Relaxed structures: GaP

Films of GaP with (110) faces were cut to different thicknesses. Each has the bulk's composition, and bare surfaces. The in-plane lattice was held at the bulk's, and all atoms relaxed.

The (110) surface of GaP (F-43m), 3.9 Å film, relaxed in PBEsol (VASP):
4
Lattice="5.4352 0 0 0 3.8433 0 0 0 14.9278" pbc="T T F"
P 3.869 0 6.298
Ga 2.925 1.922 7.194
Ga 0.207 0 7.734
P 1.152 1.922 8.63

The (110) surface of GaP (F-43m), 11.6 Å film, relaxed in PBEsol (VASP):
12
Lattice="5.4352 0 0 0 3.8433 0 0 0 22.6392" pbc="T T F"
P 4.14 0 6.3
Ga 3.016 1.922 6.943
Ga 5.333 0 8.347
P 1.258 1.922 8.457
P 4.002 0 10.322
Ga 2.633 1.922 10.396
Ga 5.351 0 12.244
P 1.284 1.922 12.317
P 3.976 0 14.182
Ga 2.615 1.922 14.292
Ga 0.298 0 15.696
P 1.423 1.922 16.339
